Relaxed structures: Sb2GaP2As

In Sb2GaP2As, every Ga atom was replaced by B or Al. Each began in the structure of Sb2GaP2As, and the atoms and the lattice relaxed within its symmetry.

Sb2GaP2As (Cm), relaxed in LDA (SIESTA):
{"group": "Cm", "cell": {"a": 17.257, "b": 3.795, "c": 9.604, "beta": 92.4}, "sites": [["As", "2a", 0.075, 0, 0.4387], ["As", "2a", 0.4325, 0, 0.7482], ["Ga", "2a", 0.0604, 0.5, 0.873], ["Ga", "2a", 0.1795, 0, 0.6252], ["P", "2a", 0.0247, 0.5, 0.1099], ["P", "2a", 0.1357, 0, 0.854], ["P", "2a", 0.2498, 0.5, 0.5614], ["P", "2a", 0.3021, 0.5, 0.0774], ["Sb", "2a", 0.1535, 0.5, 0.3074], ["Sb", "2a", 0.293, 0, 0.8969], ["Sb", "2a", 0.4035, 0.5, 0.5578], ["Sb", "2a", 0.4402, 0.5, 0.2]]}

Sb2BP2As (Cm), unstable to distortion according to a learned potential, relaxed in LDA (SIESTA):
{"group": "Cm", "cell": {"a": 17.462, "b": 3.337, "c": 8.936, "beta": 91.39}, "sites": [["As", "2a", 0.0524, 0, 0.5383], ["As", "2a", 0.45, 0, 0.1669], ["B", "2a", 0.0695, 0.5, 0.1257], ["B", "2a", 0.1536, 0, 0.4005], ["P", "2a", 0.0609, 0.5, 0.9081], ["P", "2a", 0.1204, 0, 0.1918], ["P", "2a", 0.2147, 0.5, 0.4396], ["P", "2a", 0.295, 0.5, 0.9199], ["Sb", "2a", 0.1826, 0.5, 0.7304], ["Sb", "2a", 0.2682, 0, 0.1237], ["Sb", "2a", 0.4175, 0.5, 0.3955], ["Sb", "2a", 0.4653, 0.5, 0.8094]]}

Sb2AlP2As (Cm), unstable to distortion according to a learned potential, relaxed in LDA (SIESTA):
{"group": "Cm", "cell": {"a": 17.265, "b": 3.81, "c": 9.602, "beta": 92.88}, "sites": [["Al", "2a", 0.0606, 0.5, 0.8776], ["Al", "2a", 0.1792, 0, 0.6301], ["As", "2a", 0.0747, 0, 0.4427], ["As", "2a", 0.4348, 0, 0.7441], ["P", "2a", 0.0239, 0.5, 0.1122], ["P", "2a", 0.134, 0, 0.8581], ["P", "2a", 0.2495, 0.5, 0.5699], ["P", "2a", 0.3038, 0.5, 0.0635], ["Sb", "2a", 0.1529, 0.5, 0.3143], ["Sb", "2a", 0.2953, 0, 0.8833], ["Sb", "2a", 0.4023, 0.5, 0.557], ["Sb", "2a", 0.4391, 0.5, 0.1971]]}

Sb2AlP2As (Cm), held on the lattice of Sb2GaP2As, relaxed in PBE+D3(BJ) (VASP):
{"group": "Cm", "cell": {"a": 17.47, "b": 3.804, "c": 9.649, "beta": 92.38}, "sites": [["Al", "2a", 0.06, 0.5, 0.8774], ["Al", "2a", 0.1781, 0, 0.6326], ["As", "2a", 0.0749, 0, 0.4459], ["As", "2a", 0.4346, 0, 0.7435], ["P", "2a", 0.0239, 0.5, 0.1117], ["P", "2a", 0.1333, 0, 0.8601], ["P", "2a", 0.2483, 0.5, 0.5695], ["P", "2a", 0.3073, 0.5, 0.0586], ["Sb", "2a", 0.1535, 0.5, 0.3182], ["Sb", "2a", 0.2968, 0, 0.8803], ["Sb", "2a", 0.3997, 0.5, 0.5576], ["Sb", "2a", 0.4396, 0.5, 0.1947]]}

Sb2AlP2As (Cm), held on the lattice of Sb2GaP2As, relaxed in LDA (SIESTA):
{"group": "Cm", "cell": {"a": 17.255, "b": 3.799, "c": 9.596, "beta": 92.39}, "sites": [["Al", "2a", 0.0601, 0.5, 0.8775], ["Al", "2a", 0.1792, 0, 0.6295], ["As", "2a", 0.0747, 0, 0.4432], ["As", "2a", 0.4348, 0, 0.7442], ["P", "2a", 0.024, 0.5, 0.113], ["P", "2a", 0.1338, 0, 0.858], ["P", "2a", 0.2497, 0.5, 0.568], ["P", "2a", 0.3038, 0.5, 0.0644], ["Sb", "2a", 0.1531, 0.5, 0.3134], ["Sb", "2a", 0.2952, 0, 0.8838], ["Sb", "2a", 0.4028, 0.5, 0.5567], ["Sb", "2a", 0.4387, 0.5, 0.1981]]}
